Relaxed structures: Y3PBi2

In Y3PBi2, every Y atom was replaced by Sc, Er or Lu. Each began in the structure of Y3PBi2, and the atoms and the lattice relaxed within its symmetry.

Sc3PBi2 (P-3m1), relaxed in PBEsol (VASP):
{"group": "P-3m1", "cell": {"a": 3.954, "c": 10.265}, "sites": [["Bi", "2d", "1/3", "2/3", 0.8204], ["P", "1b", 0, 0, 0.5], ["Sc", "1a", 0, 0, 0], ["Sc", "2d", "1/3", "2/3", 0.3661]]}

Lu3PBi2 (P-3m1), relaxed in PBEsol (VASP):
{"group": "P-3m1", "cell": {"a": 4.112, "c": 10.488}, "sites": [["Bi", "2d", "1/3", "2/3", 0.8217], ["Lu", "1a", 0, 0, 0], ["Lu", "2d", "1/3", "2/3", 0.3623], ["P", "1b", 0, 0, 0.5]]}

Lu3PBi2 (P-3m1), held on the lattice of Y3PBi2, relaxed in r2SCAN (VASP):
{"group": "P-3m1", "cell": {"a": 4.282, "c": 10.716}, "sites": [["Bi", "2d", "1/3", "2/3", 0.8229], ["Lu", "1a", 0, 0, 0], ["Lu", "2d", "1/3", "2/3", 0.3579], ["P", "1b", 0, 0, 0.5]]}

Lu3PBi2 (P-3m1), held on the lattice of Y3PBi2, relaxed in PBEsol (VASP):
{"group": "P-3m1", "cell": {"a": 4.203, "c": 10.668}, "sites": [["Bi", "2d", "1/3", "2/3", 0.8219], ["Lu", "1a", 0, 0, 0], ["Lu", "2d", "1/3", "2/3", 0.3619], ["P", "1b", 0, 0, 0.5]]}
